Relaxed structures: Ag3P11

In Ag3P11, one Ag atom in 6 (site 3 of 3) was replaced by Cd, Pt or Au. All runs used one cell of 28 atoms, in which the atoms and the lattice relaxed.

Cd substituting for Ag (site 3 of 3) in Ag3P11 (Cm), 1 in 6, relaxed in r2SCAN:
28
Lattice="0 -7.5724 0 3.3724 3.7862 5.9018 -9.6938 -3.7862 5.7999" pbc="T T T"
Cd -1.784 -3.786 1.09
P -1.979 -7.572 1.528
P -1.726 -5.773 2.746
P -1.726 -1.799 2.746
P 1.538 -1.126 2.971
P 1.538 1.126 2.971
P -6.66 -9.675 4.218
P -6.66 -5.47 4.218
P -0.119 -5.872 4.318
P -3.369 -5.527 4.267
P -3.369 -2.046 4.267
P -0.119 -1.701 4.318
P -2.923 -3.786 5.512
Ag -6.818 -7.572 5.636
P -7.07 -3.786 5.557
P -0.573 0 5.608
Ag -3.166 -7.572 5.83
Ag -9.616 -3.786 5.845
Ag -0.43 -3.786 5.769
Ag -4.976 -3.786 6.993
P -5.107 -7.572 7.446
P -4.902 -5.722 8.594
P -4.902 -1.851 8.594
P -1.618 -1.132 8.782
P -1.618 1.132 8.782
P -6.531 -5.544 10.14
P -6.531 -2.029 10.14
P -5.993 -3.786 11.338

Cd substituting for Ag (site 3 of 3) in Ag3P11 (Cm), 1 in 6, relaxed in PBEsol:
28
Lattice="0 -7.5169 0 3.3434 3.7585 5.7911 -9.5908 -3.7585 5.6798" pbc="T T T"
Cd -1.77 -3.758 1.078
P -1.953 -7.517 1.46
P -1.711 -5.726 2.693
P -1.711 -1.791 2.693
P 1.535 -1.122 2.867
P 1.535 1.122 2.867
P -6.585 -9.591 4.14
P -6.585 -5.443 4.14
P -0.106 -5.815 4.239
P -3.341 -5.503 4.213
P -3.341 -2.014 4.213
P -0.106 -1.702 4.239
Ag -6.752 -7.517 5.497
P -7.007 -3.758 5.481
P -2.887 -3.758 5.456
P -0.586 0 5.53
Ag -0.425 -3.758 5.628
Ag -9.495 -3.758 5.73
Ag -3.102 0 5.722
Ag -4.94 -3.758 6.869
P -5.048 -7.517 7.256
P -4.854 -5.67 8.412
P -4.854 -1.847 8.412
P -1.587 -1.129 8.574
P -1.587 1.129 8.574
P -6.463 -5.523 9.964
P -6.463 -1.994 9.964
P -5.904 -3.758 11.147

Pt substituting for Ag (site 3 of 3) in Ag3P11 (Cm), 1 in 6, relaxed in r2SCAN:
28
Lattice="0 -7.514 0 3.3162 3.757 5.7145 -9.7235 -3.757 5.7245" pbc="T T T"
Pt -1.848 -3.757 1.185
P -1.945 -7.514 1.504
P -1.777 -5.596 2.586
P -1.777 -1.918 2.586
P 1.515 -1.138 2.798
P 1.515 1.138 2.798
P -0.142 -5.815 4.117
P -0.142 -1.699 4.117
P -6.673 -9.573 4.198
P -6.673 -5.455 4.198
P -3.372 -5.488 4.174
P -3.372 -2.026 4.174
P -2.909 -3.757 5.414
P -7.101 -3.757 5.5
Ag -0.41 -3.757 5.543
P -0.448 0 5.48
Ag -7.067 -7.514 5.698
Ag -9.665 -3.757 5.732
Ag -3.079 0 5.748
Ag -4.966 -3.757 6.85
P -5.14 -7.514 7.266
P -4.97 -5.668 8.418
P -4.97 -1.846 8.418
P -1.712 -1.132 8.556
P -1.712 1.132 8.556
P -6.626 -5.482 9.933
P -6.626 -2.032 9.933
P -6.274 -3.757 11.238

Pt substituting for Ag (site 3 of 3) in Ag3P11 (Cm), 1 in 6, relaxed in PBEsol:
28
Lattice="0 -7.4769 0 3.3021 3.7384 5.624 -9.6076 -3.7384 5.5904" pbc="T T T"
Pt -1.848 -3.738 1.151
P -1.924 -7.477 1.45
P -1.755 -5.566 2.536
P -1.755 -1.911 2.536
P 1.524 -1.134 2.724
P 1.524 1.134 2.724
P -6.585 -9.516 4.1
P -0.127 -5.776 4.055
P -3.333 -5.476 4.123
P -6.585 -5.437 4.1
P -3.333 -2.001 4.123
P -0.127 -1.701 4.055
P -7.033 -3.738 5.405
P -2.859 -3.738 5.353
Ag -0.39 -3.738 5.422
P -0.465 0 5.409
Ag -6.95 -7.477 5.513
Ag -9.536 -3.738 5.605
Ag -3.022 0 5.646
Ag -4.926 -3.738 6.72
P -5.065 -7.477 7.082
P -4.898 -5.634 8.238
P -4.898 -1.843 8.238
P -1.643 -1.128 8.356
P -1.643 1.128 8.356
P -6.531 -5.467 9.766
P -6.531 -2.01 9.766
P -6.146 -3.738 11.054

Au substituting for Ag (site 3 of 3) in Ag3P11 (Cm), 1 in 6, relaxed in r2SCAN:
28
Lattice="0 -7.5619 0 3.3143 3.781 5.776 -9.7283 -3.781 5.7921" pbc="T T T"
Au -1.829 -3.781 1.175
P -1.951 -7.562 1.546
P -1.782 -5.699 2.687
P -1.782 -1.863 2.687
P 1.511 -1.135 2.856
P 1.511 1.135 2.856
P -6.676 -9.652 4.23
P -0.147 -5.869 4.186
P -6.676 -5.472 4.23
P -3.391 -5.517 4.243
P -3.391 -2.045 4.243
P -0.147 -1.693 4.186
P -7.105 -3.781 5.546
P -2.919 -3.781 5.481
P -0.548 0 5.523
Ag -0.397 -3.781 5.591
Ag -6.966 -7.562 5.66
Ag -9.692 -3.781 5.781
Ag -3.166 0 5.781
Ag -4.984 -3.781 6.932
P -5.158 -7.562 7.361
P -4.977 -5.71 8.507
P -4.977 -1.852 8.507
P -1.708 -1.133 8.659
P -1.708 1.133 8.659
P -6.611 -5.515 10.036
P -6.611 -2.047 10.036
P -6.186 -3.781 11.304

Au substituting for Ag (site 3 of 3) in Ag3P11 (Cm), 1 in 6, relaxed in PBEsol:
28
Lattice="0 -7.5106 0 3.2946 3.7553 5.6851 -9.6144 -3.7553 5.6686" pbc="T T T"
Au -1.824 -3.755 1.151
P -1.925 -7.511 1.484
P -1.762 -5.654 2.633
P -1.762 -1.857 2.633
P 1.515 -1.131 2.775
P 1.515 1.131 2.775
P -6.592 -9.573 4.146
P -0.132 -5.816 4.124
P -6.592 -5.449 4.146
P -0.132 -1.695 4.124
P -3.352 -5.496 4.194
P -3.352 -2.015 4.194
P -2.872 -3.755 5.427
Ag -6.876 -7.511 5.515
P -7.043 -3.755 5.463
Ag -0.384 -3.755 5.474
P -0.555 0 5.457
Ag -9.564 -3.755 5.659
Ag -3.096 0 5.682
Ag -4.944 -3.755 6.806
P -5.082 -7.511 7.183
P -4.909 -5.661 8.334
P -4.909 -1.85 8.334
P -1.652 -1.129 8.472
P -1.652 1.129 8.472
P -6.522 -5.494 9.871
P -6.522 -2.017 9.871
P -6.081 -3.755 11.131
